Relaxed structures: Au4CuGa

In Au4CuGa, every Cu atom was replaced by Mn, Co, Ni or Ag. Each began in the structure of Au4CuGa, and the atoms and the lattice relaxed within its symmetry.

Au4CuGa (Cmmm), relaxed in PBEsol (our DFT code):
{"group": "Cmmm", "cell": {"a": 4.091, "b": 11.28, "c": 4.095}, "sites": [["Au", "4i", 0, 0.3428, 0], ["Au", "4j", 0, 0.1543, 0.5], ["Cu", "2a", 0, 0, 0], ["Ga", "2c", 0, 0.5, 0.5]]}

Au4CuGa (Cmmm), relaxed in r2SCAN+rVV10 (our DFT code):
{"group": "Cmmm", "cell": {"a": 4.111, "b": 11.254, "c": 4.117}, "sites": [["Au", "4i", 0, 0.3438, 0], ["Au", "4j", 0, 0.1537, 0.5], ["Cu", "2a", 0, 0, 0], ["Ga", "2c", 0, 0.5, 0.5]]}

Au4CuGa (Cmmm), relaxed in MS-PBEl (VASP):
{"group": "Cmmm", "cell": {"a": 4.075, "b": 11.37, "c": 4.083}, "sites": [["Au", "4i", 0, 0.3428, 0], ["Au", "4j", 0, 0.1541, 0.5], ["Cu", "2a", 0, 0, 0], ["Ga", "2c", 0, 0.5, 0.5]]}

Au4CuGa (Cmmm), relaxed in HSE06 (our DFT code) (doubtful: it relaxed to a cell whose proportions differ from the given one's by over 8%):
{"group": "Cmmm", "cell": {"a": 4.289, "b": 10.607, "c": 4.281}, "sites": [["Au", "4i", 0, 0.3444, 0], ["Au", "4j", 0, 0.1546, 0.5], ["Cu", "2a", 0, 0, 0], ["Ga", "2c", 0, 0.5, 0.5]]}

Au4CuGa (Cmmm), relaxed in HSE12 (our DFT code) (doubtful: it relaxed to a cell whose proportions differ from the given one's by over 8%):
{"group": "Cmmm", "cell": {"a": 4.307, "b": 10.521, "c": 4.289}, "sites": [["Au", "4i", 0, 0.3446, 0], ["Au", "4j", 0, 0.1546, 0.5], ["Cu", "2a", 0, 0, 0], ["Ga", "2c", 0, 0.5, 0.5]]}

Au4MnGa (Cmmm), spin-polarized, relaxed in PBEsol (our DFT code):
{"group": "Cmmm", "cell": {"a": 4.673, "b": 8.931, "c": 4.646}, "sites": [["Au", "4i", 0, 0.3406, 0], ["Au", "4j", 0, 0.1571, 0.5], ["Ga", "2c", 0, 0.5, 0.5], ["Mn", "2a", 0, 0, 0]]}

Au4MnGa (Cmmm), spin-polarized, relaxed in r2SCAN+rVV10 (our DFT code):
{"group": "Cmmm", "cell": {"a": 4.704, "b": 8.969, "c": 4.681}, "sites": [["Au", "4i", 0, 0.341, 0], ["Au", "4j", 0, 0.1575, 0.5], ["Ga", "2c", 0, 0.5, 0.5], ["Mn", "2a", 0, 0, 0]]}

Au4MnGa (Cmmm), spin-polarized, relaxed in HSE12 (our DFT code):
{"group": "Cmmm", "cell": {"a": 4.733, "b": 9.077, "c": 4.747}, "sites": [["Au", "4i", 0, 0.3413, 0], ["Au", "4j", 0, 0.1585, 0.5], ["Ga", "2c", 0, 0.5, 0.5], ["Mn", "2a", 0, 0, 0]]}

Au4CoGa (Cmmm), spin-polarized, unstable to distortion according to a learned potential, relaxed in PBEsol (our DFT code):
{"group": "Cmmm", "cell": {"a": 4.005, "b": 11.509, "c": 4.044}, "sites": [["Au", "4i", 0, 0.3412, 0], ["Au", "4j", 0, 0.1539, 0.5], ["Co", "2a", 0, 0, 0], ["Ga", "2c", 0, 0.5, 0.5]]}

Au4CoGa (Cmmm), spin-polarized, unstable to distortion according to a learned potential, relaxed in r2SCAN+rVV10 (our DFT code):
{"group": "Cmmm", "cell": {"a": 4.029, "b": 11.361, "c": 4.177}, "sites": [["Au", "4i", 0, 0.3441, 0], ["Au", "4j", 0, 0.1562, 0.5], ["Co", "2a", 0, 0, 0], ["Ga", "2c", 0, 0.5, 0.5]]}

Au4CoGa (Cmmm), spin-polarized, unstable to distortion according to a learned potential, relaxed in HSE12 (our DFT code):
{"group": "Cmmm", "cell": {"a": 4.048, "b": 11.521, "c": 4.216}, "sites": [["Au", "4i", 0, 0.3445, 0], ["Au", "4j", 0, 0.1591, 0.5], ["Co", "2a", 0, 0, 0], ["Ga", "2c", 0, 0.5, 0.5]]}

Au4NiGa (Cmmm), unstable to distortion according to a learned potential, relaxed in PBEsol (our DFT code):
{"group": "Cmmm", "cell": {"a": 3.915, "b": 11.653, "c": 4.076}, "sites": [["Au", "4i", 0, 0.3405, 0], ["Au", "4j", 0, 0.1529, 0.5], ["Ga", "2c", 0, 0.5, 0.5], ["Ni", "2a", 0, 0, 0]]}

Au4NiGa (Cmmm), unstable to distortion according to a learned potential, relaxed in r2SCAN+rVV10 (our DFT code):
{"group": "Cmmm", "cell": {"a": 3.955, "b": 11.594, "c": 4.084}, "sites": [["Au", "4i", 0, 0.3418, 0], ["Au", "4j", 0, 0.1526, 0.5], ["Ga", "2c", 0, 0.5, 0.5], ["Ni", "2a", 0, 0, 0]]}

Au4NiGa (Cmmm), unstable to distortion according to a learned potential, relaxed in HSE12 (our DFT code):
{"group": "Cmmm", "cell": {"a": 3.962, "b": 11.651, "c": 4.119}, "sites": [["Au", "4i", 0, 0.3414, 0], ["Au", "4j", 0, 0.1534, 0.5], ["Ga", "2c", 0, 0.5, 0.5], ["Ni", "2a", 0, 0, 0]]}

Au4AgGa (Cmmm), relaxed in PBEsol (our DFT code):
{"group": "Cmmm", "cell": {"a": 4.036, "b": 11.992, "c": 4.142}, "sites": [["Ag", "2a", 0, 0, 0], ["Au", "4i", 0, 0.3346, 0], ["Au", "4j", 0, 0.1595, 0.5], ["Ga", "2c", 0, 0.5, 0.5]]}

Au4AgGa (Cmmm), relaxed in r2SCAN+rVV10 (our DFT code):
{"group": "Cmmm", "cell": {"a": 4.08, "b": 11.903, "c": 4.173}, "sites": [["Ag", "2a", 0, 0, 0], ["Au", "4i", 0, 0.3354, 0], ["Au", "4j", 0, 0.1592, 0.5], ["Ga", "2c", 0, 0.5, 0.5]]}

Au4AgGa (Cmmm), relaxed in MS-PBEl (VASP):
{"group": "Cmmm", "cell": {"a": 4.038, "b": 12.013, "c": 4.15}, "sites": [["Ag", "2a", 0, 0, 0], ["Au", "4i", 0, 0.3341, 0], ["Au", "4j", 0, 0.1592, 0.5], ["Ga", "2c", 0, 0.5, 0.5]]}

Au4AgGa (Cmmm), relaxed in HSE06 (our DFT code):
{"group": "Cmmm", "cell": {"a": 4.035, "b": 12.22, "c": 4.203}, "sites": [["Ag", "2a", 0, 0, 0], ["Au", "4i", 0, 0.3339, 0], ["Au", "4j", 0, 0.1589, 0.5], ["Ga", "2c", 0, 0.5, 0.5]]}

Au4AgGa (Cmmm), relaxed in HSE12 (our DFT code) (doubtful: it relaxed to a cell whose proportions differ from the given one's by over 8%):
{"group": "Cmmm", "cell": {"a": 4.242, "b": 11.32, "c": 4.312}, "sites": [["Ag", "2a", 0, 0, 0], ["Au", "4i", 0, 0.3363, 0], ["Au", "4j", 0, 0.1608, 0.5], ["Ga", "2c", 0, 0.5, 0.5]]}

Au4AgGa (Cmmm), relaxed in BLYP (SIESTA):
{"group": "Cmmm", "cell": {"a": 4.296, "b": 12.122, "c": 4.357}, "sites": [["Ag", "2a", 0, 0, 0], ["Au", "4i", 0, 0.335, 0], ["Au", "4j", 0, 0.1625, 0.5], ["Ga", "2c", 0, 0.5, 0.5]]}

Au4AgGa (Cmmm), held on the lattice of Au4CuGa, relaxed in r2SCAN (our DFT code):
{"group": "Cmmm", "cell": {"a": 4.13, "b": 11.348, "c": 4.132}, "sites": [["Ag", "2a", 0, 0, 0], ["Au", "4i", 0, 0.3375, 0], ["Au", "4j", 0, 0.1605, 0.5], ["Ga", "2c", 0, 0.5, 0.5]]}

Au4AgGa (Cmmm), held on the lattice of Au4CuGa, relaxed in PBEsol (our DFT code):
{"group": "Cmmm", "cell": {"a": 4.091, "b": 11.278, "c": 4.096}, "sites": [["Ag", "2a", 0, 0, 0], ["Au", "4i", 0, 0.3369, 0], ["Au", "4j", 0, 0.1607, 0.5], ["Ga", "2c", 0, 0.5, 0.5]]}

Au4AgGa (Cmmm), held on the lattice of Au4CuGa, relaxed in r2SCAN+rVV10 (our DFT code):
{"group": "Cmmm", "cell": {"a": 4.111, "b": 11.254, "c": 4.117}, "sites": [["Ag", "2a", 0, 0, 0], ["Au", "4i", 0, 0.3375, 0], ["Au", "4j", 0, 0.1606, 0.5], ["Ga", "2c", 0, 0.5, 0.5]]}

Au4AgGa (Cmmm), held on the lattice of Au4CuGa, relaxed in HSE12 (our DFT code) (doubtful: it relaxed to a cell whose proportions differ from the given one's by over 8%):
{"group": "Cmmm", "cell": {"a": 4.298, "b": 10.57, "c": 4.282}, "sites": [["Ag", "2a", 0, 0, 0], ["Au", "4i", 0, 0.3384, 0], ["Au", "4j", 0, 0.161, 0.5], ["Ga", "2c", 0, 0.5, 0.5]]}
